Relaxed structures: Ga4AlAs5

In Ga4AlAs5, one Ga atom in 12 (site 2 of 4) was replaced by Fe, Sn or Hg. All runs used one cell of 30 atoms, in which the atoms and the lattice relaxed.

Ga4AlAs5 (Cm), relaxed in r2SCAN (VASP):
{"group": "Cm", "cell": {"a": 6.945, "b": 4.011, "c": 16.512, "beta": 98.05}, "sites": [["Al", "2a", 0.0997, 0.5, 0.7997], ["As", "2a", 0.0505, 0, 0.1502], ["As", "2a", 0.1509, 0.5, 0.9499], ["As", "2a", 0.2498, 0, 0.7502], ["As", "2a", 0.3491, 0.5, 0.5498], ["As", "2a", 0.4498, 0, 0.35], ["Ga", "2a", 0.0012, 0, 0.0004], ["Ga", "2a", 0.1991, 0, 0.5999], ["Ga", "2a", 0.2996, 0.5, 0.3999], ["Ga", "2a", 0.4005, 0, 0.2]]}

Ga4AlAs5 (Cm), relaxed in PBEsol (GPAW):
{"group": "Cm", "cell": {"a": 6.969, "b": 4.025, "c": 16.565, "beta": 98.05}, "sites": [["Al", "2a", 0.4, 0, 0.2003], ["As", "2a", 0.0499, 0.5, 0.65], ["As", "2a", 0.1502, 0, 0.45], ["As", "2a", 0.2498, 0.5, 0.2495], ["As", "2a", 0.3501, 0, 0.0504], ["As", "2a", 0.4501, 0.5, 0.85], ["Ga", "2a", 0.1001, 0.5, 0.8001], ["Ga", "2a", 0.1999, 0, 0.6], ["Ga", "2a", 0.3001, 0.5, 0.3999], ["Ga", "2a", 0.4999, 0.5, 0.9999]]}

Fe substituting for Ga (site 2 of 4) in Ga4AlAs5 (Cm), 1 in 12, spin-polarized, relaxed in r2SCAN (VASP):
30
Lattice="-0.0008 -6.945 0.0004 -6.0133 3.4718 -0.0009 2.0027 -1.1562 -16.338" pbc="T T T"
As -4.017 -2.312 -15.525
As -0.007 -2.31 -15.524
As -2.008 1.159 -15.524
Al -4.008 -2.315 -13.068
Al 0 -2.316 -13.068
Al -2.004 1.157 -13.068
As -2.004 -3.473 -12.259
As -4.009 -0.002 -12.259
As 0.001 -0.001 -12.26
Ga -1.999 -3.476 -9.799
Ga -4.003 -0.003 -9.8
Ga 0.005 -0.003 -9.8
As 0.005 -4.634 -8.983
As -1.999 -1.16 -8.983
As -4.003 2.311 -8.984
Ga -0.004 -4.632 -6.528
Ga -2.005 -1.153 -6.529
Ga -4.007 2.314 -6.529
As -4.01 -2.315 -5.714
As -0.002 -2.315 -5.713
As -2.006 1.158 -5.693
Ga -4.014 -2.312 -3.258
Ga -0.005 -2.313 -3.257
Fe -2.007 1.159 -3.269
As -2.009 -3.494 -2.464
As -3.993 0.014 -2.465
As -0.023 0.013 -2.463
Ga -2.011 -3.468 -0.013
Ga -4.016 0.002 -0.014
Ga -0.004 0.002 -0.012

Fe substituting for Ga (site 2 of 4) in Ga4AlAs5 (Cm), 1 in 12, spin-polarized, relaxed in PBEsol (GPAW):
30
Lattice="-0.0006 -6.9546 -0.0013 -6.0221 3.4768 0.0026 2.0126 -1.162 -16.3615" pbc="T T T"
As 0 -2.318 -15.55
As -2.009 1.16 -15.552
As -4.015 -2.318 -15.549
Al -4.01 -2.32 -13.091
Al 0.003 -2.322 -13.092
Al -2.008 1.159 -13.092
As -2.004 -3.478 -12.28
As -4.012 -0.003 -12.279
As 0.003 -0.002 -12.286
Ga -2.001 -3.482 -9.812
Ga -4.008 -0.004 -9.811
Ga 0.007 -0.004 -9.816
As 0.006 -4.642 -8.994
As -1.999 -1.162 -8.993
As -4.006 2.313 -8.989
Ga -0.006 -4.647 -6.527
Ga -2.001 -1.149 -6.526
Ga -4.001 2.31 -6.522
As -4.009 -2.32 -5.71
As 0.004 -2.323 -5.711
As -2.001 1.155 -5.652
Fe -2.014 1.163 -3.285
Ga -4.013 -2.326 -3.239
Ga 0.007 -2.317 -3.241
As -2.002 -3.567 -2.481
As -3.934 0.039 -2.48
As -0.086 0.05 -2.491
Ga -2.013 -3.475 -0.024
Ga -4.02 0.003 -0.022
Ga -0.01 0.006 -0.027

Sn substituting for Ga (site 2 of 4) in Ga4AlAs5 (Cm), 1 in 12, relaxed in r2SCAN (VASP):
30
Lattice="-0.0024 -7.0211 0.0039 -6.0769 3.5085 -0.0079 2.0096 -1.1602 -16.4361" pbc="T T T"
Ga -0.016 -4.648 -16.37
Ga -2.062 -1.174 -16.374
Ga -4.053 2.34 -16.38
As -4.084 -2.338 -15.585
As -0.019 -2.315 -15.581
As -2.03 1.172 -15.597
Al -4.072 -2.339 -13.117
Al -0.013 -2.325 -13.114
Al -2.032 1.173 -13.129
As -2.04 -3.507 -12.343
As -4.062 0.007 -12.347
As -0.016 0.009 -12.32
Ga -2.033 -3.511 -9.872
Ga -4.055 0.004 -9.876
Ga -0.011 0.006 -9.854
As -0.002 -4.668 -9.072
As -2.038 -1.177 -9.075
As -4.063 2.346 -9.083
Ga 0.025 -4.663 -6.622
Ga -2.029 -1.203 -6.626
Ga -4.079 2.355 -6.632
As -2.027 1.17 -5.927
As -4.056 -2.341 -5.782
As -0.003 -2.338 -5.779
Ga -4.057 -2.34 -3.324
Ga -0.004 -2.337 -3.32
Sn -2.04 1.178 -3.288
As -2.024 -3.349 -2.403
As -4.191 -0.085 -2.407
As 0.117 -0.068 -2.409

Sn substituting for Ga (site 2 of 4) in Ga4AlAs5 (Cm), 1 in 12, relaxed in PBEsol (GPAW):
30
Lattice="-0.0008 -7.0406 0.0066 -6.0962 3.5197 -0.0133 2.005 -1.1576 -16.4717" pbc="T T T"
Ga -0.023 -4.665 -16.396
Ga -2.068 -1.168 -16.403
Ga -4.079 2.355 -16.409
As -4.1 -2.337 -15.621
As -0.027 -2.321 -15.614
As -2.048 1.183 -15.631
Al -2.047 1.182 -13.159
Al -4.091 -2.34 -13.149
Al -0.02 -2.328 -13.142
As -2.053 -3.511 -12.375
As -4.083 0.012 -12.381
As -0.023 0.013 -12.354
Ga -2.051 -3.512 -9.896
Ga -4.081 0.011 -9.902
Ga -0.024 0.014 -9.879
As -0.016 -4.675 -9.092
As -2.056 -1.17 -9.099
As -4.087 2.36 -9.11
Ga -4.101 2.368 -6.65
Ga 0.02 -4.671 -6.633
Ga -2.042 -1.203 -6.64
As -2.042 1.179 -5.935
As -4.074 -2.343 -5.801
As -0.009 -2.341 -5.794
Ga -4.066 -2.349 -3.339
Ga 0 -2.345 -3.332
Sn -2.04 1.178 -3.306
As -2.029 -3.383 -2.408
As -4.181 -0.072 -2.415
As 0.104 -0.06 -2.41

Hg substituting for Ga (site 2 of 4) in Ga4AlAs5 (Cm), 1 in 12, relaxed in r2SCAN (VASP):
30
Lattice="-0.0029 -6.9819 -0.0014 -6.0422 3.4885 0.0028 2.0198 -1.1661 -16.4038" pbc="T T T"
Ga 0.002 -4.628 -16.386
Ga -2.036 -1.181 -16.385
Ga -4.003 2.311 -16.386
As -4.045 -2.342 -15.559
As 0.003 -2.308 -15.561
As -1.993 1.15 -15.565
Al -4.031 -2.335 -13.103
Al 0.004 -2.323 -13.104
Al -2.004 1.157 -13.111
As -2.01 -3.498 -12.318
As -4.021 -0.004 -12.317
As 0.003 -0.002 -12.299
Ga -2.008 -3.503 -9.853
Ga -4.015 -0.003 -9.851
Ga 0.003 -0.002 -9.839
As 0.017 -4.652 -9.049
As -2.008 -1.182 -9.048
As -4.027 2.325 -9.044
Ga 0.004 -4.653 -6.583
Ga -2.014 -1.17 -6.582
Ga -4.027 2.325 -6.578
As -2.007 1.159 -5.871
As -4.028 -2.331 -5.743
As 0.002 -2.328 -5.745
Ga -4.035 -2.325 -3.267
Ga -0.007 -2.324 -3.269
Hg -2.021 1.167 -3.269
As -2.018 -3.377 -2.416
As -4.129 -0.057 -2.415
As 0.097 -0.056 -2.419

Hg substituting for Ga (site 2 of 4) in Ga4AlAs5 (Cm), 1 in 12, relaxed in PBEsol (GPAW):
30
Lattice="-0.0035 -7.0043 -0.0012 -6.0607 3.4991 0.0024 2.0251 -1.1692 -16.4462" pbc="T T T"
Ga 0 -4.642 -16.428
Ga -2.044 -1.184 -16.427
Ga -4.019 2.321 -16.427
As -4.059 -2.348 -15.598
As 0 -2.315 -15.599
As -2.001 1.155 -15.606
Al -4.046 -2.342 -13.138
Al 0.001 -2.33 -13.139
Al -2.012 1.162 -13.148
As -2.019 -3.509 -12.355
As -4.035 -0.003 -12.354
As 0.001 0 -12.336
Ga -2.018 -3.513 -9.881
Ga -4.031 -0.001 -9.88
Ga -0.002 0.001 -9.867
As 0.014 -4.665 -9.073
As -2.017 -1.185 -9.072
As -4.043 2.334 -9.069
Ga 0.006 -4.668 -6.599
Ga -2.019 -1.176 -6.597
Ga -4.04 2.332 -6.594
As -2.013 1.162 -5.873
As -4.039 -2.34 -5.755
As 0.003 -2.337 -5.756
Ga -4.044 -2.337 -3.268
Ga -0.002 -2.334 -3.269
Hg -2.023 1.168 -3.283
As -2.02 -3.409 -2.427
As -4.122 -0.051 -2.425
As 0.085 -0.049 -2.428
